Monoclinic MgZnAs2O7 from first principles

MgZnAs2O7 was built from MgZnAs2O7 (C2; itself made from Mg2As2O7 by substitution) by rearranging the Mg and Zn atoms into a pattern of space group C2.

Method
The geometry is from PBEsol (VASP, 520 eV cutoff) under symmetry constraints. Single-point runs followed with the hybrid HSE06@PBE (GPAW). Values from the machine-learned potential SevenNet-0+D3(BJ) follow a separate relaxation.

Computing times, on virtual CPUs of a shared server
Method | k-points | One run
PBEsol (VASP) | 4×4×4 | not given
mBJ (VASP) | 4×4×4 | not given
HSE06@PBE (GPAW) | 2×2×2 | 5.2 min on 4 CPUs
SevenNet-0+D3(BJ) | n/a | under 1 s on 1 CPU
One run is the wall time to compute the 22-atom cell from scratch, at fixed geometry with those k-points, plus any analysis of its bands, orbitals and charges, which differs between methods.

Structure
data_MgZnAs2O7
_symmetry_space_group_name_H-M 'C2'
_symmetry_Int_Tables_number 5
_cell_length_a 10.395
_cell_length_b 8.625
_cell_length_c 6.389
_cell_angle_alpha 90
_cell_angle_beta 114.99
_cell_angle_gamma 90
loop_
_atom_site_label
_atom_site_fract_x
_atom_site_fract_y
_atom_site_fract_z
O1 0.1017 0.0781 0.8569
O2 0.1079 0.5878 0.3798
O3 0.0997 0.4198 0.8598
O4 0.1122 0.9152 0.3829
O5 0.1995 0.246 0.2234
O6 0.1453 0.2522 0.5763
O7 0.1308 0.7502 0.0086
Mg1 0 0.4432 0.5
Zn1 0 0.9428 0
Zn2 0 0.052 0.5
Mg2 0 0.5633 0
As1 0.3067 0.7506 0.0628
As2 0.2938 0.2495 0.5178

Properties
Property | Method and value
Band gap (eV) | PBEsol gives 2.40, HSE06@PBE gives 4.50
Formation energy (eV/atom) | PBEsol gives −1.650, SevenNet-0+D3(BJ) gives −1.644
Volume per atom (Å³) | PBEsol gives 11.80, SevenNet-0+D3(BJ) gives 12.02
Bulk modulus (GPa) | SevenNet-0+D3(BJ) gives 111
Harmonic-mean electron mass (m_e) | PBEsol gives 0.337

In PBEsol the gap is indirect; the valence edge is mainly O p and Zn d.

Stability
At 0 K, SevenNet-0+D3(BJ) finds no imaginary vibration at the zone centre.